Sr6CTeCl6 (P4/mmm)

Sr6CTeCl6 was built from Ca6CTeCl6 (P4/mmm; itself made from Ca3AsCl3 by substitution) by replacing Ca by Sr.

Structure relaxed by r2SCAN in the program VASP. Relaxed separately: PBEsol (GPAW), the machine-learned potential PET-OMat-S and MS-B86bl (VASP).

Computing times, on virtual CPUs of a shared AMD EPYC server
Method | k-points | One run
r2SCAN (VASP) | 5×5×3 | not given
PBEsol (GPAW) | 5×5×3 | 6.1 min on 2 CPUs
r2SCAN+rVV10 (VASP) | 5×5×3 | not given
MS-B86bl (VASP) | 5×5×3 | not given
PET-OMat-S | n/a | under 1 s on 1 CPU
One run is the wall time to compute the 14-atom cell from scratch, at fixed geometry with those k-points, plus any analysis of its bands, orbitals and charges, which differs between methods.

The formation energy's elemental references include diamond-cubic C. Optical values are for the mean permittivity over polarisations, from direct transitions, broadened by 0.1 eV or more, and lack excitons, local fields and phonons. They have a k-mesh of their own (8×8×4), which can leave them a few per cent off. In tests on transparent crystals, the index at 589 nm was typically 11% too high in PBEsol and 6% too high in r2SCAN. In tests on known crystals, the index and extinction at 193 nm were typically 0.1 off, and at times 0.6. MS-B86bl is a meta-GGA “made simple”, meant for molecules on metals.

The crystal is tetragonal, P4/mmm (No. 123), with a = 6.077 Å, c = 11.976 Å. Its sites are C 1b (0, 0, 1/2); Cl 4i (0, 1/2, 0.2455), 1c (1/2, 1/2, 0), 1d (1/2, 1/2, 1/2); Sr 2g (0, 0, 0.2874), 2f (0, 1/2, 0), 2e (0, 1/2, 1/2); Te 1a (0, 0, 0).

At 0 K, PET-OMat-S finds it unstable, with imaginary vibration at the zone centre (down to 116i cm⁻¹).

Formation energy (eV/atom): r2SCAN gives −1.991, PBEsol gives −1.748, PET-OMat-S gives −1.832, MS-B86bl gives −1.713
Volume per atom (Å³): r2SCAN gives 31.59, PBEsol gives 30.40, PET-OMat-S gives 32.17, MS-B86bl gives 33.20
Reflectance at 589 nm (%): r2SCAN gives 12.4, PBEsol gives 13.0
Refractive index at 589 nm: r2SCAN gives 1.97, PBEsol gives 1.97
Extinction coefficient at 193 nm: r2SCAN gives 0.67, PBEsol gives 0.95
Bulk modulus (GPa): PET-OMat-S gives 27

It has no band gap in r2SCAN.